InAlB2SbP3 (Pmm2)

This crystal was derived from InAlB2P4 (Pmm2; itself made from InP by substitution) by replacing 25% of the P by Sb in an ordered pattern.

How was it computed?
r2SCAN: meta-GGA DFT, gave the structure
PBEsol: plane-wave DFT, relaxed for itself
PET-MAD-S 1.6: machine-learned potential, relaxed for itself

Computing times, on virtual CPUs of a shared Intel Xeon server
Method | k-points | One run
r2SCAN | 11×5×7 | 2.8 min on 1 CPU
PBEsol | 11×5×7 | 78 s on 1 CPU
r2SCAN+SOC | 11×5×7 | 3.7 min on 2 CPUs
HSE06 | 10×5×7 | 2.1 min on 6 CPUs
PET-MAD-S 1.6 | n/a | under 1 s on 1 CPU
One run is the wall time to compute the 8-atom cell from scratch, at fixed geometry with those k-points, plus any analysis of its bands, orbitals and charges, which differs between methods.

The formation energy's elemental references include orthorhombic P. The density of states is a broadened average over interpolated bands, and can be 20% or more from the value at the Fermi level itself.

Where are the atoms?
The crystal is orthorhombic (Pmm2). Its primitive cell in extended XYZ format, in Å:
8
Lattice="3.6128 0 0 0 7.3712 0 0 0 5.579" pbc="T T T"
B 1.806 5.377 2.714
B 1.806 1.994 2.714
Al 0 0 0.29
Sb 1.806 0 4.018
P 0 5.504 1.657
P 1.806 3.686 3.773
P 0 1.867 1.657
In 0 3.686 5.492

What is known of its stability?
At 0 K, r2SCAN finds no imaginary vibration at the zone centre. Its r2SCAN energy of mixing from InAlB2P4 and InAlB2Sb4 in the Pmm2 structure is +36 meV/atom.

What does the calculation predict?
Property | Method and value
Formation energy (eV/atom) | r2SCAN gives −0.027, PBEsol gives 0.040, PET-MAD-S 1.6 gives −0.043
Volume per atom (Å³) | r2SCAN gives 18.57, PBEsol gives 18.15, PET-MAD-S 1.6 gives 18.41
Bulk modulus (GPa) | PBEsol gives 91, PET-MAD-S 1.6 gives 93
Density of states within 0.4 eV of E_F (states/eV per atom) | r2SCAN gives 0.15, PBEsol gives 0.22

It has no band gap in r2SCAN.